Relaxed structures: SrCu2B2O6

In SrCu2B2O6, one Sr atom in 4 was replaced by Sc or Ba. All runs used one cell of 44 atoms, in which the atoms and the lattice relaxed.

Sc substituting for Sr in SrCu2B2O6 (I4/mcm), 1 in 4, spin-polarized, not the ground state, relaxed in r2SCAN (doubtful: the result may have an error that comes from the set-up or the analysis):
44
Lattice="-0.5756 0.0461 6.7453 -8.9097 0.0143 0.7926 0.0019 -8.9132 -0.0627" pbc="T T T"
O -1.236 -3.612 1.495
O -7.685 -7.641 1.682
O -7.89 -1.421 1.729
Cu -1.318 -5.487 1.835
Cu -5.67 -7.879 1.943
B -7.394 -6.274 1.87
O -6.055 -5.98 1.85
B -6.553 -1.807 1.913
Cu -8.258 -3.437 1.991
O -6.336 -3.15 1.964
B -2.123 -2.687 1.954
O -8.364 -5.373 2.135
O -3.478 -2.948 2.057
O -5.583 -0.874 2.076
O -1.574 -7.334 2.246
O -3.234 -5.749 2.204
O -1.79 -1.408 2.288
Cu -3.683 -1.026 2.317
B -2.912 -7.085 2.36
O -3.848 -8.047 2.591
Sr -8.845 -0.021 3.622
Sr -4.803 -4.395 3.72
O -1.249 -5.282 4.891
Cu -1.344 -3.346 5.078
O -6.376 -5.773 5.286
O -8.43 -3.471 5.318
B -2.089 -6.218 5.397
Cu -8.292 -5.431 5.372
O -3.22 -3.016 5.379
O -6.119 -2.834 5.443
O -7.961 -7.465 5.543
B -7.457 -2.548 5.486
O -1.546 -1.395 5.545
B -6.615 -7.083 5.606
O -3.43 -5.955 5.6
O -1.715 -7.532 5.684
B -2.896 -1.711 5.663
O -7.747 -1.188 5.668
Cu -5.738 -0.948 5.836
Cu -3.691 -7.838 5.861
O -5.645 -7.942 6.023
O -3.828 -0.807 6.067
Sc -9.016 -8.851 6.855
Sr -5.004 -4.47 7.085

Sc substituting for Sr in SrCu2B2O6 (I4/mcm), 1 in 4, spin-polarized, not the ground state, relaxed in PBEsol (doubtful: the result may have an error that comes from the set-up or the analysis):
44
Lattice="-0.2545 -0.0825 6.6551 -9.0236 0.0522 0.3478 0.0522 -8.9472 0.1127" pbc="T T T"
O -7.979 -7.622 1.544
O -8.22 -1.32 1.49
B -7.698 -6.241 1.636
O -1.46 -3.568 1.553
O -6.356 -5.967 1.708
O -8.682 -5.31 1.721
Cu -8.589 -3.359 1.686
B -6.889 -1.713 1.735
O -6.702 -3.056 1.822
O -3.749 -2.881 1.835
Cu -5.957 -7.839 1.897
Cu -1.508 -5.468 1.863
B -2.385 -2.622 1.916
O -5.905 -0.788 1.916
O -3.447 -5.724 2.041
Cu -4.002 -0.961 2.137
O -1.805 -7.318 2.28
B -3.153 -7.062 2.278
O -2.1 -1.336 2.279
O -4.115 -8.003 2.497
Sr -0.255 -8.893 3.075
Sr -5.197 -4.397 3.189
O -0.59 -5.517 4.819
O -7.892 -3.652 5.045
Cu -0.74 -3.562 4.979
O -5.829 -5.944 5.129
O -2.612 -3.215 5.136
Cu -7.737 -5.619 5.183
O -5.616 -2.955 5.225
O -0.984 -1.535 5.223
B -1.438 -6.471 5.287
B -6.97 -2.686 5.289
B -2.345 -1.879 5.303
O -1.083 -7.827 5.417
O -7.423 -7.636 5.382
B -6.069 -7.271 5.439
O -7.26 -1.346 5.52
Cu -5.261 -1.072 5.53
O -2.746 -6.211 5.591
O -3.328 -0.974 5.581
Cu -3.118 -8.058 5.683
O -5.088 -8.126 5.849
Sc -8.639 -0.081 6.465
Sr -4.195 -4.55 6.552

Ba substituting for Sr in SrCu2B2O6 (I4/mcm), 1 in 4, spin-polarized, not the ground state, relaxed in r2SCAN:
{"group": "P422", "cell": {"a": 9.04, "c": 6.802}, "sites": [["B", "8p", 0.2063, 0.2966, 0.2585], ["Ba", "1a", 0, 0, 0], ["Cu", "8p", 0.1146, 0.3873, 0.7403], ["O", "8p", 0.0985, 0.4018, 0.2595], ["O", "8p", 0.1471, 0.176, 0.7364], ["O", "8p", 0.3286, 0.3557, 0.7477], ["Sr", "1b", 0, 0, 0.5], ["Sr", "1c", 0.5, 0.5, 0], ["Sr", "1d", 0.5, 0.5, 0.5]]}

Ba substituting for Sr in SrCu2B2O6 (I4/mcm), 1 in 4, spin-polarized, not the ground state, relaxed in PBEsol:
{"group": "P422", "cell": {"a": 9.017, "c": 6.798}, "sites": [["B", "8p", 0.206, 0.2969, 0.2581], ["Ba", "1a", 0, 0, 0], ["Cu", "8p", 0.1148, 0.387, 0.741], ["O", "8p", 0.0979, 0.4024, 0.2581], ["O", "8p", 0.1464, 0.1752, 0.737], ["O", "8p", 0.3291, 0.3563, 0.7477], ["Sr", "1b", 0, 0, 0.5], ["Sr", "1c", 0.5, 0.5, 0], ["Sr", "1d", 0.5, 0.5, 0.5]]}
